AlInF4 (C2/c)

This crystal was built from ScInF4 (C2/c) by replacing Sc by Lu, then replacing Lu by Al.

The DFT code relaxed the cell in r2SCAN, with the DFT code's soft PAW datasets, plane waves to 500 eV, Gaussian smearing of 0.02 eV. A copy was also relaxed with the hybrid HSE03+SOC, PBEsol and the machine-learned potential PET-MAD-S 1.6.

Computing times, on virtual CPUs of a shared Intel Xeon server
Method | k-points | One run
r2SCAN | 6×6×5 | 70 s on 1 CPU
PBEsol | 6×6×5 | 71 s on 1 CPU
HSE06 | 3×3×3 | 75 s on 1 CPU
HSE03+SOC | 3×3×3 | 4.6 min on 2 CPUs
PET-MAD-S 1.6 | n/a | under 1 s on 1 CPU
One run is the wall time to compute the 12-atom cell from scratch, at fixed geometry with those k-points, plus any analysis of its bands, orbitals and charges, which differs between methods. Semilocal runs correct the energies, forces and stresses of HSE06 and HSE03+SOC for a coarse k-mesh, and a single run's time leaves them out.

The cell's proportions changed by 24% as it relaxed. HSE03 is the screened hybrid HSE with about the range that was first printed for it, which is shorter than HSE06's.

data_AlInF4
_symmetry_space_group_name_H-M 'C2/c'
_symmetry_Int_Tables_number 15
_cell_length_a 13.563
_cell_length_b 4.955
_cell_length_c 5.137
_cell_angle_alpha 90
_cell_angle_beta 111.23
_cell_angle_gamma 90
loop_
_atom_site_label
_atom_site_fract_x
_atom_site_fract_y
_atom_site_fract_z
F1 0.3842 0.3533 0.1187
F2 0.2812 0.0253 0.3031
Al1 0.25 0.25 0
In1 0 0.2602 0.25

Al has 6 F at 1.77 to 1.84 Å.

At 0 K, r2SCAN finds it unstable, with imaginary vibration at the zone centre (down to 37i cm⁻¹). The hybrid HSE06 in a DFT program relaxes the crystal into a higher symmetry, or very nearly so.

Property | r2SCAN | HSE03+SOC | PBEsol | PET-MAD-S 1.6
Band gap (eV) | 2.79 | 3.18 | 2.67 | n/a
Formation energy (eV/atom) | −3.184 | n/a | −2.912 | −3.202
Volume per atom (Å³) | 13.41 | 13.91 | 13.47 | 13.29
Bulk modulus (GPa) | n/a | n/a | n/a | 45
Harmonic-mean electron mass (m_e) | 0.770 | 0.724 | 0.765 | n/a
Long-wavelength refractive index | n/a | n/a | 1.84 | n/a

In r2SCAN the gap is indirect; the valence edge is mainly In s; the conduction edge is mainly In p.